Relaxed structures: CrF3

In CrF3, one Cr atom in 8 was replaced by Ti or Co. All runs used one cell of 32 atoms, in which the atoms and the lattice relaxed.

CrF3 (R-3c), spin-polarized, relaxed in vdW-DF-C09 (SIESTA):
{"group": "R-3c", "cell": {"a": 4.744, "c": 13.268}, "sites": [["Cr", "6b", 0, 0, 0], ["F", "18e", 0, 0.3436, 0.25]]}

Ti substituting for Cr in CrF3 (R-3c), 1 in 8, spin-polarized, relaxed in r2SCAN (VASP):
{"group": "R-3", "cell": {"a": 9.868, "c": 13.38}, "sites": [["Cr", "3a", 0, 0, 0], ["Cr", "9d", 0, 0.5, 0.5], ["Cr", "9e", 0, 0.5, 0], ["F", "18f", 0.0009, 0.1855, 0.7495], ["F", "18f", 0.0021, 0.3166, 0.2481], ["F", "18f", 0.0142, 0.1642, 0.4157], ["F", "18f", 0.0193, 0.8523, 0.917], ["Ti", "3b", 0, 0, 0.5]]}

Ti substituting for Cr in CrF3 (R-3c), 1 in 8, spin-polarized, relaxed in PBEsol (Quantum ESPRESSO):
{"group": "R-3", "cell": {"a": 9.979, "c": 13.277}, "sites": [["Cr", "3a", 0, 0, 0], ["Cr", "9d", 0, 0.5, 0.5], ["Cr", "9e", 0, 0.5, 0], ["F", "18f", 0.0007, 0.1902, 0.7494], ["F", "18f", 0.0019, 0.3116, 0.2484], ["F", "18f", 0.02, 0.1639, 0.4163], ["F", "18f", 0.024, 0.857, 0.917], ["Ti", "3b", 0, 0, 0.5]]}

Ti substituting for Cr in CrF3 (R-3c), 1 in 8, spin-polarized, relaxed in vdW-DF-C09 (SIESTA):
{"group": "R-3", "cell": {"a": 9.533, "c": 13.356}, "sites": [["Cr", "3a", 0, 0, 0], ["Cr", "9d", 0, 0.5, 0.5], ["Cr", "9e", 0, 0.5, 0], ["F", "18f", 0.0004, 0.1732, 0.7499], ["F", "18f", 0.0015, 0.3282, 0.2487], ["F", "18f", 0.0026, 0.1639, 0.416], ["F", "18f", 0.0069, 0.8399, 0.917], ["Ti", "3b", 0, 0, 0.5]]}

Co substituting for Cr in CrF3 (R-3c), 1 in 8, spin-polarized, relaxed in r2SCAN (VASP):
{"group": "R-3", "cell": {"a": 9.804, "c": 13.288}, "sites": [["Co", "3b", 0, 0, 0.5], ["Cr", "3a", 0, 0, 0], ["Cr", "9d", 0, 0.5, 0.5], ["Cr", "9e", 0, 0.5, 0], ["F", "18f", 0.0003, 0.1833, 0.7502], ["F", "18f", 0.0004, 0.6838, 0.75], ["F", "18f", 0.0168, 0.8501, 0.9167], ["F", "18f", 0.0177, 0.169, 0.4156]]}

Co substituting for Cr in CrF3 (R-3c), 1 in 8, spin-polarized, relaxed in vdW-DF-C09 (SIESTA):
{"group": "R-3", "cell": {"a": 9.481, "c": 13.273}, "sites": [["Co", "3b", 0, 0, 0.5], ["Cr", "3a", 0, 0, 0], ["Cr", "9d", 0, 0.5, 0.5], ["Cr", "9e", 0, 0.5, 0], ["F", "18f", 0.0005, 0.172, 0.75], ["F", "18f", 0.0007, 0.328, 0.2493], ["F", "18f", 0.0051, 0.1712, 0.4142], ["F", "18f", 0.006, 0.8392, 0.9168]]}
